Ca2ScVO6 (P21/c)

This crystal was derived from Ca2InVO6 (P21/c; itself made from SrSnO3 by substitution) by replacing In by Sc.

We optimised the atoms and lattice with plane-wave PBE in VASP, keeping the symmetry. For comparison we relaxed it with the machine-learned potential CHGNet 0.3.0.

Computing times, on virtual CPUs of a shared server
Method | k-points | One run
PBE (VASP) | 4×6×6 | 3.4 min on 12 CPUs
CHGNet 0.3.0 | n/a | under 1 s on 1 CPU
One run is the wall time to compute the 20-atom cell from scratch, at fixed geometry with those k-points, plus any analysis of its bands, orbitals and charges, which differs between methods.

A machine-learned potential finds that this structure, once disturbed, distorts and gains at least 56 meV per atom.

data_Ca2ScVO6
_symmetry_space_group_name_H-M 'P21/c'
_symmetry_Int_Tables_number 14
_cell_length_a 7.789
_cell_length_b 5.435
_cell_length_c 5.6
_cell_angle_alpha 90
_cell_angle_beta 90.51
_cell_angle_gamma 90
loop_
_atom_site_label
_atom_site_fract_x
_atom_site_fract_y
_atom_site_fract_z
O1 0.5461 0.2242 0.2195
O2 0.0535 0.6983 0.2996
O3 0.2756 0.0865 0.4807
Ca1 0.2439 0.9803 0.0504
V1 0.5 0 0.5
Sc1 0 0 0.5

Ca has 8 O at 2.25 to 2.86 Å; Sc has 6 O at 2.03 to 2.20 Å; V has 6 O at 1.81 to 2.02 Å.

Property | PBE | CHGNet 0.3.0
Formation energy (eV/atom) | −2.907 | n/a
Volume per atom (Å³) | 11.85 | 11.92
Bulk modulus (GPa) | n/a | 138

It has no band gap in PBE.

At 0 K, CHGNet 0.3.0 finds it unstable, with imaginary vibration at the zone centre (down to 305i cm⁻¹).